Relaxed structures: Cr2B

In Cr2B, one Cr atom in 16 was replaced by Fe or Mo. All runs used one cell of 24 atoms, in which the atoms and the lattice relaxed.

Cr2B (I4/mcm), relaxed in vdW-DF2 (VASP):
{"group": "I4/mcm", "cell": {"a": 5.195, "c": 4.344}, "sites": [["B", "4a", 0, 0, 0.25], ["Cr", "8h", 0.1665, 0.3335, 0]]}

Fe substituting for Cr in Cr2B (I4/mcm), 1 in 16, relaxed in r2SCAN (our DFT code):
{"group": "Imm2", "cell": {"a": 7.205, "b": 8.451, "c": 7.227}, "sites": [["B", "8e", 0.2469, 0.1228, 0.7495], ["B", "8e", 0.2499, 0.1256, 0.2514], ["Cr", "2a", 0, 0, 0.1642], ["Cr", "2b", 0, 0.5, 0.1678], ["Cr", "2b", 0, 0.5, 0.8342], ["Cr", "4c", 0.1642, 0, 0.4987], ["Cr", "4c", 0.1674, 0.5, 0.502], ["Cr", "4d", 0, 0.2504, 0.3339], ["Cr", "4d", 0, 0.2522, 0.6646], ["Cr", "8e", 0.165, 0.2481, 0.0004], ["Fe", "2a", 0, 0, 0.8302]]}

Fe substituting for Cr in Cr2B (I4/mcm), 1 in 16, relaxed in PBEsol (our DFT code):
{"group": "Imm2", "cell": {"a": 7.176, "b": 8.431, "c": 7.194}, "sites": [["B", "8e", 0.2475, 0.1231, 0.7497], ["B", "8e", 0.2499, 0.126, 0.2512], ["Cr", "2a", 0, 0, 0.1637], ["Cr", "2b", 0, 0.5, 0.1669], ["Cr", "2b", 0, 0.5, 0.8343], ["Cr", "4c", 0.1643, 0, 0.4985], ["Cr", "4c", 0.1662, 0.5, 0.5018], ["Cr", "4d", 0, 0.2504, 0.3348], ["Cr", "4d", 0, 0.2515, 0.6644], ["Cr", "8e", 0.1645, 0.2484, 0.0004], ["Fe", "2a", 0, 0, 0.8311]]}

Fe substituting for Cr in Cr2B (I4/mcm), 1 in 16, relaxed in vdW-DF2 (VASP):
{"group": "Imm2", "cell": {"a": 7.331, "b": 8.652, "c": 7.351}, "sites": [["B", "8e", 0.2475, 0.1226, 0.7495], ["B", "8e", 0.25, 0.126, 0.2512], ["Cr", "2a", 0, 0, 0.1656], ["Cr", "2b", 0, 0.5, 0.1683], ["Cr", "2b", 0, 0.5, "5/6"], ["Cr", "4c", 0.1652, 0, 0.4984], ["Cr", "4c", 0.1675, 0.5, 0.502], ["Cr", "4d", 0, 0.2505, 0.3335], ["Cr", "4d", 0, 0.2518, 0.6652], ["Cr", "8e", 0.1657, 0.2484, 0.0004], ["Fe", "2a", 0, 0, 0.8301]]}

Fe substituting for Cr in Cr2B (I4/mcm), 1 in 16, relaxed in r2SCAN+rVV10 (our DFT code):
{"group": "Imm2", "cell": {"a": 7.192, "b": 8.435, "c": 7.214}, "sites": [["B", "8e", 0.247, 0.123, 0.7495], ["B", "8e", 0.2499, 0.1257, 0.2514], ["Cr", "2a", 0, 0, 0.164], ["Cr", "2b", 0, 0.5, 0.1676], ["Cr", "2b", 0, 0.5, 0.8344], ["Cr", "4c", 0.1641, 0, 0.4988], ["Cr", "4c", 0.1673, 0.5, 0.5019], ["Cr", "4d", 0, 0.2504, 0.3341], ["Cr", "4d", 0, 0.2521, 0.6644], ["Cr", "8e", 0.1648, 0.2481, 0.0004], ["Fe", "2a", 0, 0, 0.8304]]}

Fe substituting for Cr in Cr2B (I4/mcm), 1 in 16, relaxed in HSE06 (our DFT code):
{"group": "Imm2", "cell": {"a": 7.155, "b": 8.392, "c": 7.184}, "sites": [["B", "8e", 0.2452, 0.1236, 0.7488], ["B", "8e", 0.2499, 0.1265, 0.2524], ["Cr", "2a", 0, 0, 0.1661], ["Cr", "2b", 0, 0.5, 0.1712], ["Cr", "2b", 0, 0.5, 0.8338], ["Cr", "4c", 0.164, 0, 0.4991], ["Cr", "4c", 0.1713, 0.5, 0.5026], ["Cr", "4d", 0, 0.2501, 0.3321], ["Cr", "4d", 0, 0.2551, 0.6642], ["Cr", "8e", 0.1653, 0.2467, 0.0004], ["Fe", "2a", 0, 0, 0.8265]]}

Mo substituting for Cr in Cr2B (I4/mcm), 1 in 16, relaxed in r2SCAN (our DFT code):
{"group": "Imm2", "cell": {"a": 7.276, "b": 8.57, "c": 7.264}, "sites": [["B", "8e", 0.2451, 0.3654, 0.249], ["B", "8e", 0.2497, 0.3739, 0.7494], ["Cr", "2a", 0, 0, 0.1772], ["Cr", "2b", 0, 0.5, 0.1669], ["Cr", "2b", 0, 0.5, 0.8345], ["Cr", "4c", 0.1643, 0.5, 0.4987], ["Cr", "4c", 0.1694, 0, 0.5012], ["Cr", "4d", 0, 0.2486, 0.3349], ["Cr", "4d", 0, 0.254, 0.6621], ["Cr", "8e", 0.1669, 0.2516, 0.9994], ["Mo", "2a", 0, 0, 0.8365]]}

Mo substituting for Cr in Cr2B (I4/mcm), 1 in 16, relaxed in PBEsol (our DFT code):
{"group": "Imm2", "cell": {"a": 7.242, "b": 8.544, "c": 7.232}, "sites": [["B", "8e", 0.245, 0.3658, 0.2489], ["B", "8e", 0.2496, 0.3742, 0.7494], ["Cr", "2a", 0, 0, 0.176], ["Cr", "2b", 0, 0.5, 0.1663], ["Cr", "2b", 0, 0.5, 0.8352], ["Cr", "4c", 0.1639, 0.5, 0.4986], ["Cr", "4c", 0.1684, 0, 0.5012], ["Cr", "4d", 0, 0.2486, 0.3355], ["Cr", "4d", 0, 0.2539, 0.6618], ["Cr", "8e", 0.1663, 0.2515, 0.9995], ["Mo", "2a", 0, 0, 0.837]]}

Mo substituting for Cr in Cr2B (I4/mcm), 1 in 16, relaxed in vdW-DF2 (VASP):
{"group": "Imm2", "cell": {"a": 7.398, "b": 8.774, "c": 7.393}, "sites": [["B", "8e", 0.2455, 0.3612, 0.2492], ["B", "8e", 0.2499, 0.3704, 0.7492], ["Cr", "2a", 0, 0, 0.1782], ["Cr", "2b", 0, 0.5, 0.1688], ["Cr", "2b", 0, 0.5, 0.8332], ["Cr", "4c", 0.1656, 0.5, 0.4987], ["Cr", "4c", 0.1711, 0, 0.501], ["Cr", "4d", 0, 0.2485, 0.3354], ["Cr", "4d", 0, 0.2546, 0.6618], ["Cr", "8e", 0.1666, 0.2518, 0.9995], ["Mo", "2a", 0, 0, 0.8346]]}

Mo substituting for Cr in Cr2B (I4/mcm), 1 in 16, relaxed in r2SCAN+rVV10 (our DFT code):
{"group": "Imm2", "cell": {"a": 7.264, "b": 8.554, "c": 7.251}, "sites": [["B", "8e", 0.245, 0.3656, 0.249], ["B", "8e", 0.2496, 0.3741, 0.7494], ["Cr", "2a", 0, 0, 0.177], ["Cr", "2b", 0, 0.5, 0.1667], ["Cr", "2b", 0, 0.5, 0.8348], ["Cr", "4c", 0.164, 0.5, 0.4986], ["Cr", "4c", 0.1691, 0, 0.5012], ["Cr", "4d", 0, 0.2486, 0.3351], ["Cr", "4d", 0, 0.2539, 0.662], ["Cr", "8e", 0.1668, 0.2516, 0.9994], ["Mo", "2a", 0, 0, 0.8367]]}

Mo substituting for Cr in Cr2B (I4/mcm), 1 in 16, relaxed in HSE06 (our DFT code):
{"group": "Imm2", "cell": {"a": 7.232, "b": 8.514, "c": 7.218}, "sites": [["B", "8e", 0.2447, 0.3657, 0.2492], ["B", "8e", 0.2497, 0.3741, 0.7492], ["Cr", "2a", 0, 0, 0.1803], ["Cr", "2b", 0, 0.5, 0.1675], ["Cr", "2b", 0, 0.5, 0.8326], ["Cr", "4c", 0.1649, 0.5, 0.4985], ["Cr", "4c", 0.172, 0, 0.5011], ["Cr", "4d", 0, 0.2488, 0.3337], ["Cr", "4d", 0, 0.2541, 0.6631], ["Cr", "8e", 0.1685, 0.2516, 0.9993], ["Mo", "2a", 0, 0, 0.836]]}
